Relaxed structures: Hf

One point defect at a time was put into pure Hf: Hf vacancy; Hf interstitial; H interstitial. The perfect cell has 27 atoms. Its lattice was held, and the atoms relaxed.

A neutral Hf vacancy in Hf (Fm-3m), 27-atom cell, relaxed in PBEsol (VASP):
{"group": "Fm-3m", "cell": {"a": 13.246}, "sites": [["Hf", "24e", 0, 0, 0.3341], ["Hf", "32f", 0.1662, 0.1662, 0.3338], ["Hf", "48h", 0, 0.1694, 0.1694]]}

A neutral Hf interstitial in Hf (Fm-3m), 27-atom cell, relaxed in PBEsol (VASP):
{"group": "I4/mmm", "cell": {"a": 9.366, "c": 13.246}, "sites": [["Hf", "4e", 0, 0, 0.1719], ["Hf", "4e", 0, 0, 0.4033], ["Hf", "8h", 0.1587, 0.1587, 0], ["Hf", "8j", 0, 0.3181, 0.5], ["Hf", "16m", 0.181, 0.181, 0.3244], ["Hf", "16n", 0, 0.3398, 0.1548]]}

A neutral H interstitial in Hf (Fm-3m), 27-atom cell, relaxed in PBEsol (VASP):
{"group": "Fm-3m", "cell": {"a": 13.246}, "sites": [["H", "4b", 0, 0, 0.5], ["Hf", "4a", 0, 0, 0], ["Hf", "24e", 0, 0, 0.3312], ["Hf", "32f", 0.1669, 0.1669, 0.3331], ["Hf", "48h", 0, 0.1664, 0.1664]]}
